Computed properties of Mg2CdZnO4 (Pmmm)

Mg2CdZnO4 was derived from Mg2SnZnO4 (Pmm2; itself made from SnO by substitution) by replacing Sn by Cd.

Method
We optimised the atoms and lattice with plane-wave rVV10 in our DFT code, keeping the symmetry. We then ran the hybrid HSE06 (our DFT code) on the result. For comparison we relaxed it with r2SCAN+rVV10 (our DFT code).

Computing times, on virtual CPUs of a shared AMD EPYC server
Method | k-points | One run
rVV10 (our DFT code) | 9×6×11 | 72 s on 1 CPU
r2SCAN+rVV10 (our DFT code) | 9×6×11 | 43 s on 1 CPU
SCAN0 (VASP) | 5×3×6 | not given
HSE06 (our DFT code) | 9×6×10 | 1.8 min on 6 CPUs
RPA@r2SCAN (VASP) | n/a | not given
One run is the wall time to compute the 8-atom cell from scratch, at fixed geometry with those k-points, plus any analysis of its bands, orbitals and charges, which differs between methods. The RPA's time for a cell covers about twenty starts of its program, on the primitive cell and several k-meshes, which count as one run.

An atom moved by 1.2 Å as the cell relaxed, so its bonds may not be those that it was built with. The geometry comes from the rVV10 functional, which tends to make lattice constants too large, by up to about 3%.

Structure
{"space_group": "Pmmm (No. 47)", "abc_angstrom": [3.116, 4.481, 6.297], "angles": [90, 90, 90], "sites": [["O", "2r", 0, 0.5, 0.2267], ["O", "1b", 0.5, 0, 0], ["O", "1d", 0.5, 0, 0.5], ["Mg", "2q", 0, 0, 0.2386], ["Zn", "1f", 0.5, 0.5, 0], ["Cd", "1h", 0.5, 0.5, 0.5]]}

Properties
Property | Method and value
Band gap (eV) | rVV10 gives 0.72, HSE06 gives 2.27, r2SCAN+rVV10 gives 1.52
Formation energy (eV/atom) | rVV10 gives −2.036, r2SCAN+rVV10 gives −2.158
Volume per atom (Å³) | rVV10 gives 10.99, r2SCAN+rVV10 gives 10.43
Bulk modulus (GPa) | rVV10 gives 147, r2SCAN+rVV10 gives 170

In rVV10 the gap is indirect; the valence edge is mainly O p; the conduction edge is mainly O s and Cd s. SCAN0 typically makes a semiconductor's gap 0.7 eV too wide. The hybrid SCAN0 in the program VASP disagrees on the band gap, giving 3.36 eV.

Stability
At 0 K, rVV10 finds no imaginary vibration at the zone centre. The RPA's numerical error is about 5 meV per atom in a crystal with a clear gap and 15 in one without, or at times three times that, so it doesn't resolve smaller differences. In RPA@r2SCAN (VASP), at the rVV10 geometry and so with some strain energy, this crystal's formation energy from the elements is −2.172 eV/atom.